Relaxed structures: WMo3S8

Biaxial strain was applied to WMo3S8 in the (010) plane. Positive strain is tensile. Indices refer to the conventional cell of the ordered crystal (Imm2). On the hexagonal axes of the simpler crystal in which Mo and W aren't told apart, (010) is of the type {0001}. The atoms and the rest of the lattice relaxed, so that the only stress is the imposed one.

WMo3S8 (Imm2), -1.2% biaxial strain in the (010) plane, relaxed in PBE+D3(BJ) (VASP):
{"group": "Imm2", "cell": {"a": 3.113, "b": 24.262, "c": 5.391}, "sites": [["Mo", "2b", 0, 0.5, 0.3324], ["Mo", "4d", 0, 0.25, 0.6668], ["S", "4d", 0, 0.0653, 0.6667], ["S", "4d", 0, 0.185, 0.3335], ["S", "4d", 0, 0.315, 0.3334], ["S", "4d", 0, 0.4347, 0.6663], ["W", "2a", 0, 0, 0.3341]]}

WMo3S8 (Imm2), +1.2% biaxial strain in the (010) plane, relaxed in PBE+D3(BJ) (VASP):
{"group": "Imm2", "cell": {"a": 3.189, "b": 24.068, "c": 5.522}, "sites": [["Mo", "2b", 0, 0.5, 0.3323], ["Mo", "4d", 0, 0.25, 0.6667], ["S", "4d", 0, 0.0647, 0.6665], ["S", "4d", 0, 0.1855, 0.3334], ["S", "4d", 0, 0.3145, 0.3333], ["S", "4d", 0, 0.4353, 0.6668], ["W", "2a", 0, 0, 0.3344]]}

WMo3S8 (Imm2), +2.4% biaxial strain in the (010) plane, relaxed in PBE+D3(BJ) (VASP):
{"group": "Imm2", "cell": {"a": 3.226, "b": 23.974, "c": 5.588}, "sites": [["Mo", "2b", 0, 0.5, 0.3322], ["Mo", "4d", 0, 0.25, 0.6667], ["S", "4d", 0, 0.0644, 0.6663], ["S", "4d", 0, 0.1858, 0.3334], ["S", "4d", 0, 0.3142, 0.3333], ["S", "4d", 0, 0.4356, 0.667], ["W", "2a", 0, 0, 0.3345]]}

WMo3S8 (Imm2), +2.4% biaxial strain in the (010) plane, other dimensions held, relaxed in PBE+D3(BJ) (VASP):
{"group": "Imm2", "cell": {"a": 3.226, "b": 24.161, "c": 5.588}, "sites": [["Mo", "2b", 0, 0.5, 0.3322], ["Mo", "4d", 0, 0.25, 0.6667], ["S", "4d", 0, 0.064, 0.6662], ["S", "4d", 0, 0.1862, 0.3334], ["S", "4d", 0, 0.3138, 0.3333], ["S", "4d", 0, 0.4361, 0.667], ["W", "2a", 0, 0, 0.3345]]}
